Relaxed structures: PtSn

A uniaxial stress strained PtSn along [11-20]. Positive strain is tensile. The atoms and the rest of the lattice relaxed, so that the only stress is the imposed one.

PtSn (P63/mmc), -2% uniaxial strain along [11-20], relaxed in PBE (VASP):
{"group": "Cmcm", "cell": {"a": 4.1, "b": 7.365, "c": 5.516}, "sites": [["Pt", "4a", 0, 0, 0], ["Sn", "4c", 0, 0.3279, 0.25]]}

PtSn (P63/mmc), -1% uniaxial strain along [11-20], relaxed in PBE (VASP):
{"group": "Cmcm", "cell": {"a": 4.142, "b": 7.308, "c": 5.513}, "sites": [["Pt", "4a", 0, 0, 0], ["Sn", "4c", 0, 0.3305, 0.25]]}

PtSn (P63/mmc), +1% uniaxial strain along [11-20], relaxed in PBE (VASP):
{"group": "Cmcm", "cell": {"a": 4.225, "b": 7.192, "c": 5.507}, "sites": [["Pt", "4a", 0, 0, 0], ["Sn", "4c", 0, 0.3361, 0.75]]}

PtSn (P63/mmc), +2% uniaxial strain along [11-20], relaxed in PBE (VASP):
{"group": "Cmcm", "cell": {"a": 4.267, "b": 7.145, "c": 5.501}, "sites": [["Pt", "4a", 0, 0, 0], ["Sn", "4c", 0, 0.3387, 0.75]]}

PtSn (P63/mmc), +2% uniaxial strain along [11-20], other dimensions held, relaxed in PBE (VASP):
{"group": "Cmcm", "cell": {"a": 4.267, "b": 7.246, "c": 5.511}, "sites": [["Pt", "4a", 0, 0, 0], ["Sn", "4c", 0, 0.3364, 0.75]]}
